Relaxed structures: ZnWO4

Biaxial strain was applied to ZnWO4 in the (010) plane. Positive strain is tensile. The atoms and the rest of the lattice relaxed, so that the only stress is the imposed one.

ZnWO4 (P2/c), -2% biaxial strain in the (010) plane, relaxed in HSE06 (VASP):
{"group": "P2/c", "cell": {"a": 4.61, "b": 5.877, "c": 4.831, "beta": 90.81}, "sites": [["O", "4g", 0.2453, 0.1278, 0.0954], ["O", "4g", 0.2813, 0.398, 0.5643], ["W", "2f", 0.5, 0.3198, 0.25], ["Zn", "2e", 0, 0.1811, 0.75]]}

ZnWO4 (P2/c), -2% biaxial strain in the (010) plane, relaxed in PBEsol (VASP):
{"group": "P2/c", "cell": {"a": 4.578, "b": 5.848, "c": 4.828, "beta": 90.61}, "sites": [["O", "4g", 0.2426, 0.1246, 0.0942], ["O", "4g", 0.2779, 0.3977, 0.5675], ["W", "2f", 0.5, 0.3207, 0.25], ["Zn", "2e", 0, 0.1757, 0.75]]}

ZnWO4 (P2/c), -2% biaxial strain in the (010) plane, relaxed in r2SCAN (VASP):
{"group": "P2/c", "cell": {"a": 4.587, "b": 5.855, "c": 4.837, "beta": 90.58}, "sites": [["O", "4g", 0.2434, 0.1246, 0.094], ["O", "4g", 0.2782, 0.397, 0.5662], ["W", "2f", 0.5, 0.319, 0.25], ["Zn", "2e", 0, 0.1771, 0.75]]}

ZnWO4 (P2/c), -1% biaxial strain in the (010) plane, relaxed in HSE06 (VASP):
{"group": "P2/c", "cell": {"a": 4.658, "b": 5.808, "c": 4.881, "beta": 90.81}, "sites": [["O", "4g", 0.2451, 0.1272, 0.0972], ["O", "4g", 0.2836, 0.3962, 0.5638], ["W", "2f", 0.5, 0.3196, 0.25], ["Zn", "2e", 0, 0.1807, 0.75]]}

ZnWO4 (P2/c), -1% biaxial strain in the (010) plane, relaxed in PBEsol (VASP):
{"group": "P2/c", "cell": {"a": 4.625, "b": 5.781, "c": 4.878, "beta": 90.61}, "sites": [["O", "4g", 0.2422, 0.1241, 0.0957], ["O", "4g", 0.2804, 0.3959, 0.5669], ["W", "2f", 0.5, 0.3204, 0.25], ["Zn", "2e", 0, 0.1758, 0.75]]}

ZnWO4 (P2/c), -1% biaxial strain in the (010) plane, relaxed in r2SCAN (VASP):
{"group": "P2/c", "cell": {"a": 4.634, "b": 5.791, "c": 4.887, "beta": 90.58}, "sites": [["O", "4g", 0.2432, 0.1241, 0.0955], ["O", "4g", 0.2806, 0.3954, 0.5655], ["W", "2f", 0.5, 0.3187, 0.25], ["Zn", "2e", 0, 0.1772, 0.75]]}

ZnWO4 (P2/c), +1% biaxial strain in the (010) plane, relaxed in HSE06 (VASP):
{"group": "P2/c", "cell": {"a": 4.752, "b": 5.685, "c": 4.979, "beta": 90.81}, "sites": [["O", "4g", 0.2452, 0.126, 0.1014], ["O", "4g", 0.2882, 0.3929, 0.5627], ["W", "2f", 0.5, 0.3193, 0.25], ["Zn", "2e", 0, 0.1809, 0.75]]}

ZnWO4 (P2/c), +1% biaxial strain in the (010) plane, relaxed in PBEsol (VASP):
{"group": "P2/c", "cell": {"a": 4.718, "b": 5.657, "c": 4.976, "beta": 90.61}, "sites": [["O", "4g", 0.2419, 0.1234, 0.0996], ["O", "4g", 0.2853, 0.3922, 0.5658], ["W", "2f", 0.5, 0.3202, 0.25], ["Zn", "2e", 0, 0.176, 0.75]]}

ZnWO4 (P2/c), +1% biaxial strain in the (010) plane, relaxed in r2SCAN (VASP):
{"group": "P2/c", "cell": {"a": 4.728, "b": 5.671, "c": 4.985, "beta": 90.58}, "sites": [["O", "4g", 0.2429, 0.1234, 0.0995], ["O", "4g", 0.2853, 0.392, 0.5644], ["W", "2f", 0.5, 0.3185, 0.25], ["Zn", "2e", 0, 0.1773, 0.75]]}

ZnWO4 (P2/c), +2% biaxial strain in the (010) plane, relaxed in HSE06 (VASP):
{"group": "P2/c", "cell": {"a": 4.799, "b": 5.629, "c": 5.029, "beta": 90.81}, "sites": [["O", "4g", 0.2453, 0.1256, 0.1039], ["O", "4g", 0.2904, 0.3913, 0.5622], ["W", "2f", 0.5, 0.3196, 0.25], ["Zn", "2e", 0, 0.1807, 0.75]]}

ZnWO4 (P2/c), +2% biaxial strain in the (010) plane, relaxed in PBEsol (VASP):
{"group": "P2/c", "cell": {"a": 4.765, "b": 5.601, "c": 5.026, "beta": 90.61}, "sites": [["O", "4g", 0.2418, 0.1231, 0.1019], ["O", "4g", 0.2877, 0.3904, 0.5653], ["W", "2f", 0.5, 0.3203, 0.25], ["Zn", "2e", 0, 0.1759, 0.75]]}

ZnWO4 (P2/c), +2% biaxial strain in the (010) plane, relaxed in r2SCAN (VASP):
{"group": "P2/c", "cell": {"a": 4.775, "b": 5.615, "c": 5.035, "beta": 90.58}, "sites": [["O", "4g", 0.2429, 0.123, 0.1019], ["O", "4g", 0.2876, 0.3904, 0.5639], ["W", "2f", 0.5, 0.3187, 0.25], ["Zn", "2e", 0, 0.1773, 0.75]]}

ZnWO4 (P2/c), +2% biaxial strain in the (010) plane, other dimensions held, relaxed in HSE06 (VASP):
{"group": "P2/c", "cell": {"a": 4.799, "b": 5.745, "c": 5.029, "beta": 90.81}, "sites": [["O", "4g", 0.2462, 0.1297, 0.1029], ["O", "4g", 0.2907, 0.3922, 0.5619], ["W", "2f", 0.5, 0.3207, 0.25], ["Zn", "2e", 0, 0.183, 0.75]]}

ZnWO4 (P2/c), +2% biaxial strain in the (010) plane, other dimensions held, relaxed in PBEsol (VASP):
{"group": "P2/c", "cell": {"a": 4.765, "b": 5.717, "c": 5.026, "beta": 90.61}, "sites": [["O", "4g", 0.2426, 0.1268, 0.1015], ["O", "4g", 0.2881, 0.3912, 0.5652], ["W", "2f", 0.5, 0.3215, 0.25], ["Zn", "2e", 0, 0.1765, 0.75]]}

ZnWO4 (P2/c), +2% biaxial strain in the (010) plane, other dimensions held, relaxed in r2SCAN (VASP):
{"group": "P2/c", "cell": {"a": 4.775, "b": 5.73, "c": 5.035, "beta": 90.58}, "sites": [["O", "4g", 0.2439, 0.1268, 0.1013], ["O", "4g", 0.2879, 0.3911, 0.5637], ["W", "2f", 0.5, 0.3198, 0.25], ["Zn", "2e", 0, 0.178, 0.75]]}
